Crystal record: K5HF4 (R-3m)

K5HF4 was built from Li5HF4 (R-3m) by replacing Li by K.

VASP relaxed the cell in r2SCAN, with PBE PAW potentials (H, F, K_sv), a 520 eV cutoff, Gaussian smearing of 0.1 eV. That geometry also served for the hybrid HSE06 (VASP). A copy was also relaxed with PBEsol (VASP) and the machine-learned potential PET-MAD-S 1.6.

Computing times, on virtual CPUs of a shared Intel Xeon server
Method | k-points | One run
r2SCAN (VASP) | 8×8×8 | 2.8 min on 8 CPUs
PBEsol (VASP) | 8×8×8 | 4.1 min on 2 CPUs
HSE06 (VASP) | 4×4×4 | 13 min on 16 CPUs
HSE06+BSE (VASP) | 6×6×6 | 49 min on 16 CPUs
PET-MAD-S 1.6 | n/a | under 1 s on 1 CPU
One run is the wall time to compute the 10-atom cell from scratch, at fixed geometry with those k-points, plus any analysis of its bands, orbitals and charges, which differs between methods. The time of a method with +BSE in its name includes its semilocal bands and screening, but not the run whose gap it borrows.

The crystal is trigonal (R-3m). Its primitive cell in extended XYZ format, in Å:
10
Lattice="-1.8984 -3.2881 0 1.8984 -3.2881 0 0 2.1921 15.4971" pbc="T T T"
H 0 -2.192 7.749
K 0 0 0
K 0 0 9.414
K 0 -4.384 6.083
K 0 -2.192 3.038
K 0 -2.192 12.459
F 0 0 4.559
F 0 -4.384 10.939
F 0 0 13.978
F 0 -4.384 1.519

At 0 K, PET-MAD-S 1.6 finds no imaginary vibration in a supercell of 40 atoms.

Property | r2SCAN | HSE06 | PBEsol | PET-MAD-S 1.6
Band gap (eV) | 3.92 | 4.66 | 3.33 | n/a
Formation energy (eV/atom) | −2.411 | n/a | −2.222 | −2.432
Volume per atom (Å³) | 19.35 | n/a | 19.21 | 19.37
Bulk modulus (GPa) | n/a | n/a | n/a | 29
Harmonic-mean electron mass (m_e) | 0.552 | n/a | 0.543 | n/a
Harmonic-mean hole mass (m_e) | 4.25 | n/a | 4.03 | n/a

In r2SCAN the gap is indirect; the valence edge is mainly H s; the conduction edge is mainly K s and F s. Excitons were added by the Bethe-Salpeter equation (HSE06+BSE, in VASP), on PBEsol bands moved rigidly to the gap of HSE06. In tests, such excitons' binding energies lay up to 35% above those of published calculations. The ions are held still. In a polar crystal their screening weakens the real binding, at times severalfold if it is well under 1 eV. The equation's k-mesh and limited bands can put its refractive index 5% off, or 10% near the absorption edge. HSE06's gap is often 1 to 3 eV too narrow in a wide-gap crystal, and about 1 eV in a thin film, which puts the excitons too low by as much, and an index up to 15% too high. In HSE06+BSE, the lowest direct exciton's binding energy is 1.85 eV, the lowest bright exciton's energy is 3.91 eV and the mean refractive index at 589 nm is 1.56. The binding energy counts from the smallest direct gap, and that exciton is bright.